Computed properties of NbNi2Pt3Al2 (P3m1)

NbNi2Pt3Al2 was built from NbIr2Cu3Al2 (P3m1; itself made from IrAl3 by substitution) by replacing Ir by Ni, then replacing Cu by Pt.

Method
r2SCAN: meta-GGA DFT (VASP), gave the structure
HSE06: hybrid DFT (VASP), at the r2SCAN geometry
PET-OMat-S: machine-learned potential, relaxed for itself

Computing times, on virtual CPUs of a shared Intel Xeon server
Method | k-points | One run
r2SCAN (VASP) | 11×11×5 | not given
r2SCAN (GPAW) | 11×11×5 | 3.1 min on 8 CPUs
MS-B86bl (VASP) | 11×11×5 | not given
MS2 (VASP) | 11×11×5 | not given
HSE06 (VASP) | 10×10×4 | not given
PET-OMat-S | n/a | under 1 s on 1 CPU
One run is the wall time to compute the 8-atom cell from scratch, at fixed geometry with those k-points, plus any analysis of its bands, orbitals and charges, which differs between methods. HSE06 (VASP) takes its exact exchange from every second k-point along each axis.

The properties listed below are for a state with no moment on Ni. HSE06 tends to make a metal's bands too wide and its moments too large, so a GGA is often nearer to measurement. The density of states is a broadened average over interpolated bands, and can be 20% or more from the value at the Fermi level itself.

Structure
The crystal is trigonal (P3m1). Its primitive cell in fractional coordinates:
a, b, c = 4.105, 4.105, 7.894 Å; α, β, γ = 90°, 90°, 120°
Al 0.3333 0.6667 0.7415
Al 0 0 0.4334
Pt 0.3333 0.6667 0.3343
Pt 0.6667 0.3333 0.5565
Pt 0.6667 0.3333 0.9024
Nb 0 0 0.0745
Ni 0.6667 0.3333 0.2155
Ni 0 0 0.7419

Properties
Formation energy (eV/atom): r2SCAN gives −0.633, PET-OMat-S gives −0.590
Volume per atom (Å³): r2SCAN gives 14.40, PET-OMat-S gives 14.74
Bulk modulus (GPa): PET-OMat-S gives 185
Density of states at E_F (states/eV per atom): r2SCAN gives 0.50, HSE06 gives 0.36

It has no band gap in r2SCAN, and the states at the Fermi level are mainly Ni d, Pt d and Nb d. It has none in HSE06 either.

Stability
At 0 K, PET-OMat-S finds no imaginary vibration in a supercell of 32 atoms.